Relaxed structures: ScAlN2

In ScAlN2, every Sc atom was replaced by Ti, Ga, Y or In. Each began in the structure of ScAlN2, and the atoms and the lattice relaxed within its symmetry.

YAlN2 (P4/mmm), held on the lattice of ScAlN2, relaxed in PBEsol (VASP):
{"group": "P4/mmm", "cell": {"a": 3.037, "c": 4.315}, "sites": [["Al", "1a", 0, 0, 0], ["N", "1b", 0, 0, 0.5], ["N", "1c", 0.5, 0.5, 0], ["Y", "1d", 0.5, 0.5, 0.5]]}
